Relaxed structures: Nb3Te4

In Nb3Te4, one Nb atom in 18 was replaced by Mn or Cd. All runs used one cell of 42 atoms, in which the atoms and the lattice relaxed.

Mn substituting for Nb in Nb3Te4 (P63/m), 1 in 18, spin-polarized, relaxed in r2SCAN:
42
Lattice="10.8295 0.0009 0 -5.414 9.3312 0 0 0 11.0726" pbc="T T T"
Nb -1.471 4.562 0.698
Te 1.163 3.122 0.894
Te 5.409 3.14 0.913
Nb 2.207 5.705 0.904
Te -3.203 6.709 0.87
Nb -0.679 8.386 0.928
Te 2.088 8.76 0.927
Te 3.296 0.576 2.768
Nb 6.051 0.941 2.768
Te 8.612 2.745 2.768
Nb 3.188 3.601 2.768
Mn 6.925 4.861 2.768
Te -0.03 6.169 2.768
Te 4.206 6.197 2.768
Te 1.163 3.122 4.642
Te 5.409 3.14 4.624
Nb 2.207 5.705 4.633
Nb -0.679 8.386 4.609
Te 2.088 8.76 4.609
Te -3.203 6.709 4.666
Nb -1.471 4.562 4.838
Te 3.296 0.579 6.459
Nb 6.053 0.942 6.453
Te 8.634 2.528 6.502
Nb 3.203 3.596 6.488
Te 0.048 6.248 6.493
Te 4.276 6.177 6.46
Nb 6.971 4.765 6.577
Te 1.143 3.135 8.304
Te 5.4 3.079 8.304
Nb -1.511 4.577 8.304
Nb 2.247 5.704 8.304
Te -3.195 6.811 8.304
Nb -0.677 8.399 8.304
Te 2.085 8.745 8.304
Nb 6.971 4.765 10.032
Te 3.296 0.579 10.15
Te 8.634 2.528 10.107
Nb 3.203 3.596 10.12
Te 0.048 6.248 10.115
Te 4.276 6.177 10.149
Nb 6.053 0.942 10.156

Mn substituting for Nb in Nb3Te4 (P63/m), 1 in 18, spin-polarized, relaxed in PBEsol:
42
Lattice="10.655 -0.0228 0 -5.3471 9.2147 0 0 0 10.7839" pbc="T T T"
Nb -1.488 4.498 0.842
Te 1.085 3.089 0.889
Te 5.359 3.117 0.935
Nb 2.151 5.646 0.885
Te -3.202 6.655 0.917
Nb -0.701 8.236 0.924
Te 2.055 8.59 0.9
Te 3.225 0.608 2.696
Nb 5.972 0.93 2.696
Te 8.435 2.551 2.696
Nb 3.15 3.534 2.696
Mn 6.993 4.732 2.696
Te -0.018 6.107 2.696
Te 4.202 6.086 2.696
Te 1.085 3.089 4.503
Te 5.359 3.117 4.457
Nb -1.488 4.498 4.55
Nb 2.151 5.646 4.507
Te -3.202 6.655 4.475
Nb -0.701 8.236 4.468
Te 2.055 8.59 4.492
Te 3.221 0.591 6.275
Nb 5.965 0.947 6.263
Te 8.482 2.466 6.306
Nb 3.162 3.531 6.282
Te -0.001 6.148 6.304
Te 4.228 6.094 6.296
Nb 6.821 4.687 6.37
Te 5.303 3.03 8.088
Te 1.094 3.093 8.088
Nb -1.507 4.511 8.088
Nb 2.163 5.646 8.088
Te -3.168 6.75 8.088
Nb -0.7 8.265 8.088
Te 2.043 8.604 8.088
Nb 6.821 4.687 9.806
Te 3.221 0.591 9.901
Nb 5.965 0.947 9.913
Te 8.482 2.466 9.87
Nb 3.162 3.531 9.894
Te -0.001 6.148 9.872
Te 4.228 6.094 9.88

Cd substituting for Nb in Nb3Te4 (P63/m), 1 in 18, relaxed in r2SCAN:
42
Lattice="10.863 0.0212 0 -5.413 9.3304 0 0 0 11.1594" pbc="T T T"
Nb -1.452 4.577 0.658
Te -3.163 6.76 0.744
Te 1.184 3.104 0.886
Te 5.405 3.118 0.893
Nb 2.211 5.692 0.879
Nb -0.649 8.408 0.92
Te 2.112 8.781 0.924
Te 3.314 0.562 2.79
Nb 6.067 0.93 2.79
Te 8.687 2.804 2.79
Nb 3.182 3.6 2.79
Cd 6.894 5.025 2.79
Te -0.032 6.17 2.79
Te 4.132 6.235 2.79
Te 1.184 3.104 4.693
Te 5.405 3.118 4.687
Nb 2.211 5.692 4.701
Nb -0.649 8.408 4.66
Te 2.112 8.781 4.656
Te -3.163 6.76 4.836
Nb -1.452 4.577 4.921
Te 3.314 0.579 6.522
Nb 6.07 0.93 6.523
Nb 3.214 3.596 6.546
Te 4.29 6.177 6.513
Te 8.672 2.551 6.559
Te 0.078 6.25 6.556
Nb 7.009 4.781 6.661
Te 1.159 3.133 8.37
Te 5.42 3.084 8.37
Nb -1.505 4.576 8.37
Nb 2.273 5.7 8.37
Te -3.192 6.81 8.37
Nb -0.654 8.409 8.37
Te 2.115 8.745 8.37
Nb 7.009 4.781 10.078
Te 3.314 0.579 10.217
Nb 6.07 0.93 10.216
Te 8.672 2.551 10.18
Nb 3.214 3.596 10.193
Te 4.29 6.177 10.226
Te 0.078 6.25 10.183

Cd substituting for Nb in Nb3Te4 (P63/m), 1 in 18, relaxed in PBEsol:
42
Lattice="10.6885 0.0069 0 -5.3381 9.1936 0 0 0 10.9388" pbc="T T T"
Nb -1.436 4.513 0.69
Te -3.136 6.732 0.704
Te 1.113 3.049 0.874
Te 5.336 3.08 0.903
Nb 2.14 5.617 0.883
Nb -0.656 8.242 0.886
Te 2.092 8.602 0.902
Te 3.266 0.57 2.735
Nb 6.005 0.927 2.735
Te 8.539 2.625 2.735
Nb 3.132 3.514 2.735
Cd 6.934 4.953 2.735
Te -0.049 6.077 2.735
Te 4.113 6.109 2.735
Te 1.113 3.049 4.595
Te 5.336 3.08 4.566
Nb 2.14 5.617 4.587
Nb -0.656 8.242 4.583
Te 2.092 8.602 4.568
Nb -1.436 4.513 4.779
Te -3.136 6.732 4.766
Te 3.245 0.598 6.389
Nb 5.989 0.939 6.387
Te 8.509 2.482 6.424
Nb 3.168 3.52 6.393
Te 4.229 6.086 6.377
Te 0.057 6.153 6.43
Nb 6.844 4.693 6.517
Te 5.314 3.028 8.204
Te 1.111 3.075 8.204
Nb -1.476 4.51 8.204
Nb 2.205 5.627 8.204
Te -3.147 6.736 8.204
Nb -0.664 8.262 8.204
Te 2.09 8.586 8.204
Nb 6.844 4.693 9.891
Te 3.245 0.598 10.019
Nb 5.989 0.939 10.022
Te 8.509 2.482 9.985
Nb 3.168 3.52 10.015
Te 4.229 6.086 10.031
Te 0.057 6.153 9.978
